Crystal record: LuTbMn4 (F-43m)

This crystal was derived from LuDyFe4 (F-43m; itself made from DyFe2 by substitution) by replacing Dy by Tb, then replacing Fe by Mn.

Structure relaxed by PBEsol in the program VASP. Relaxed separately: the machine-learned potential SevenNet-0.

Computing times, on virtual CPUs of a shared server
Method | k-points | One run
PBEsol (VASP) | 9×9×9 | 1.7 min on 16 CPUs
SevenNet-0 | n/a | under 1 s on 1 CPU
One run is the wall time to compute the 6-atom cell from scratch, at fixed geometry with those k-points, plus any analysis of its bands, orbitals and charges, which differs between methods.

A machine-learned potential finds that this structure, once disturbed, distorts and gains at least 9 meV per atom. The density of states is a broadened average over interpolated bands, and can be 20% or more from the value at the Fermi level itself. The formation energy's elemental references include antiferromagnetic fcc Mn. PBEsol: Without U the 4f levels lie too near the Fermi level. Bulk LuTbMn4 was computed with one antiparallel order, which can lower its symmetry. At its relaxed geometry under PBEsol, the parallel order ends within 15 meV per magnetic atom, so the true order is left open.

The crystal is cubic (F-43m). Its primitive cell in POSCAR format:
LuTbMn4
1.0
-2.4872 -2.4872 3.5174
0 -4.9743 0
2.4872 -2.4872 3.5174
Mn Tb Lu
4 1 1
Direct
0.3752 0.8745 0.3752
0.3752 0.3752 0.8745
0.8745 0.3752 0.3752
0.3752 0.3752 0.3752
0 0 0
0.75 0.75 0.75

Formation energy (eV/atom): PBEsol gives 0.029, SevenNet-0 gives 0.073
Spin moment per atom (μB): PBEsol gives 0.68
Volume per atom (Å³): PBEsol gives 14.51, SevenNet-0 gives 15.55
Bulk modulus (GPa): SevenNet-0 gives 103
Density of states at E_F (states/eV per atom): PBEsol gives 2.03

It has no band gap in PBEsol, and the states at the Fermi level are mainly Mn d and Tb f.

At 0 K, SevenNet-0 finds no imaginary vibration in a supercell of 48 atoms. In PBEsol it is unstable against its elements.